Relaxed structures: PtNi3Si4

In PtNi3Si4, every Si atom was replaced by Al or Ge. Each began in the structure of PtNi3Si4, and the atoms and the lattice relaxed within its symmetry.

PtNi3Ge4 (R3), held on the lattice of PtNi3Si4, relaxed in PBEsol (GPAW):
{"group": "R3", "cell": {"a": 6.502, "c": 7.918}, "sites": [["Ge", "3a", 0, 0, 0.6768], ["Ge", "9b", 0.0268, 0.2611, 0.1037], ["Ni", "9b", 0.0874, 0.7026, 0.5516], ["Pt", "3a", 0, 0, 0.3572]]}
